Relaxed structures: CoNi3

Films of CoNi3 with (11-20) faces were cut to different thicknesses. Each has the bulk's composition, and bare surfaces. Indices refer to the conventional cell of the ordered crystal (R-3m). On the cubic axes of the simpler crystal in which Co and Ni aren't told apart, (11-20) is of the type {110}. The in-plane lattice was held at the bulk's, and all atoms relaxed.

The (11-20) surface of CoNi3 (R-3m), 3.7 Å film, spin-polarized, relaxed in PBEsol:
12
Lattice="8.1415 0.0018 0 -0.7354 4.1711 0 0 0 15.4472" pbc="T T F"
Ni 4.071 0.001 6.578
Ni 1.838 1.033 6.581
Co -0.368 2.086 6.604
Ni 5.568 3.14 6.581
Co 0 0 7.724
Ni 5.925 1.063 7.724
Ni 3.703 2.086 7.724
Ni 1.481 3.11 7.724
Co -0.368 2.086 8.843
Ni 4.071 0.001 8.869
Ni 1.838 1.033 8.866
Ni 5.568 3.14 8.866

The (11-20) surface of CoNi3 (R-3m), 3.7 Å film, spin-polarized, relaxed in r2SCAN:
12
Lattice="8.2094 0.0079 0 -0.7383 4.188 0 0 0 15.4472" pbc="T T F"
Ni 4.105 0.004 6.584
Ni 1.863 1.032 6.582
Co -0.369 2.094 6.586
Ni 5.608 3.164 6.582
Co 0 0 7.724
Ni 5.967 1.091 7.724
Ni 3.736 2.098 7.724
Ni 1.504 3.105 7.724
Ni 4.105 0.004 8.863
Ni 1.863 1.032 8.866
Co -0.369 2.094 8.861
Ni 5.608 3.164 8.866

The (11-20) surface of CoNi3 (R-3m), 4.9 Å film, spin-polarized, relaxed in PBEsol:
16
Lattice="8.1415 0.0018 0 -0.7354 4.1711 0 0 0 16.6709" pbc="T T F"
Ni 4.071 0.001 6.599
Ni 1.829 1.045 6.596
Co -0.368 2.086 6.644
Ni 5.577 3.128 6.596
Co 0 0 7.672
Ni 5.92 1.053 7.67
Ni 3.703 2.086 7.685
Ni 1.487 3.12 7.67
Ni 4.071 0.001 8.986
Ni 1.854 1.035 9.001
Co -0.368 2.086 8.999
Ni 5.552 3.138 9.001
Co 0 0 10.027
Ni 5.945 1.042 10.075
Ni 3.703 2.086 10.072
Ni 1.461 3.131 10.075

The (11-20) surface of CoNi3 (R-3m), 4.9 Å film, spin-polarized, relaxed in r2SCAN:
16
Lattice="8.2094 0.0079 0 -0.7383 4.188 0 0 0 16.6709" pbc="T T F"
Ni 4.105 0.004 6.567
Ni 1.851 1.056 6.597
Ni 5.62 3.14 6.597
Co -0.369 2.094 6.656
Co 0 0 7.653
Ni 5.958 1.059 7.67
Ni 3.736 2.098 7.717
Ni 1.513 3.137 7.67
Ni 4.105 0.004 8.953
Ni 1.883 1.043 9
Co -0.369 2.094 9.018
Ni 5.588 3.153 9
Co 0 0 10.015
Ni 5.99 1.046 10.074
Ni 3.736 2.098 10.103
Ni 1.481 3.15 10.074

The (11-20) surface of CoNi3 (R-3m), 6.1 Å film, spin-polarized, relaxed in PBEsol:
20
Lattice="8.1415 0.0018 0 -0.7354 4.1711 0 0 0 17.8945" pbc="T T F"
Ni 4.071 0.001 6.592
Ni 1.834 1.038 6.595
Co -0.368 2.086 6.62
Ni 5.572 3.135 6.595
Co 0 0 7.688
Ni 5.926 1.055 7.676
Ni 3.703 2.086 7.689
Ni 1.481 3.118 7.676
Ni 4.071 0.001 8.947
Ni 1.843 1.035 8.947
Co -0.368 2.086 8.947
Ni 5.563 3.138 8.947
Co 0 0 10.206
Ni 5.926 1.055 10.219
Ni 3.703 2.086 10.206
Ni 1.481 3.118 10.219
Ni 4.071 0.001 11.302
Ni 1.834 1.038 11.3
Co -0.368 2.086 11.274
Ni 5.572 3.135 11.3

The (11-20) surface of CoNi3 (R-3m), 6.1 Å film, spin-polarized, relaxed in r2SCAN:
20
Lattice="8.2094 0.0079 0 -0.7383 4.188 0 0 0 17.8945" pbc="T T F"
Ni 4.105 0.004 6.56
Ni 1.857 1.051 6.591
Co -0.369 2.094 6.611
Ni 5.614 3.145 6.591
Co 0 0 7.66
Ni 5.969 1.06 7.669
Ni 3.736 2.098 7.676
Ni 1.502 3.136 7.669
Ni 4.105 0.004 8.947
Ni 1.862 1.044 8.947
Co -0.369 2.094 8.947
Ni 5.609 3.152 8.947
Co 0 0 10.235
Ni 5.969 1.06 10.225
Ni 3.736 2.098 10.219
Ni 1.502 3.136 10.225
Ni 4.105 0.004 11.334
Ni 1.857 1.051 11.303
Co -0.369 2.094 11.283
Ni 5.614 3.145 11.303

The (11-20) surface of CoNi3 (R-3m), 7.3 Å film, spin-polarized, relaxed in PBEsol:
24
Lattice="8.1415 0.0018 0 -0.7354 4.1711 0 0 0 19.1181" pbc="T T F"
Ni 4.071 0.001 6.595
Ni 1.84 1.045 6.59
Co -0.368 2.086 6.632
Ni 5.566 3.127 6.59
Co 0 0 7.672
Ni 5.929 1.05 7.696
Ni 3.703 2.086 7.707
Ni 1.477 3.123 7.696
Ni 4.071 0.001 8.949
Ni 1.84 1.037 8.947
Ni 5.566 3.136 8.947
Co -0.368 2.086 8.966
Co 0 0 10.152
Ni 5.934 1.05 10.171
Ni 3.703 2.086 10.169
Ni 1.472 3.122 10.171
Ni 4.071 0.001 11.411
Ni 1.844 1.037 11.422
Co -0.368 2.086 11.446
Ni 5.562 3.135 11.422
Co 0 0 12.486
Ni 5.934 1.042 12.528
Ni 3.703 2.086 12.523
Ni 1.472 3.131 12.528

The (11-20) surface of CoNi3 (R-3m), 7.3 Å film, spin-polarized, relaxed in r2SCAN:
24
Lattice="8.2094 0.0079 0 -0.7383 4.188 0 0 0 19.1181" pbc="T T F"
Ni 4.105 0.004 6.592
Ni 1.863 1.053 6.583
Co -0.369 2.094 6.639
Ni 5.608 3.143 6.583
Co 0 0 7.658
Ni 5.968 1.064 7.691
Ni 3.736 2.098 7.699
Ni 1.503 3.132 7.691
Ni 4.105 0.004 8.939
Ni 1.865 1.053 8.928
Ni 5.606 3.143 8.928
Co -0.369 2.094 8.986
Co 0 0 10.132
Ni 5.975 1.049 10.19
Ni 3.736 2.098 10.179
Ni 1.496 3.147 10.19
Ni 4.105 0.004 11.419
Ni 1.872 1.038 11.427
Ni 5.599 3.158 11.427
Co -0.369 2.094 11.46
Co 0 0 12.479
Ni 5.977 1.049 12.535
Ni 3.736 2.098 12.526
Ni 1.494 3.147 12.535
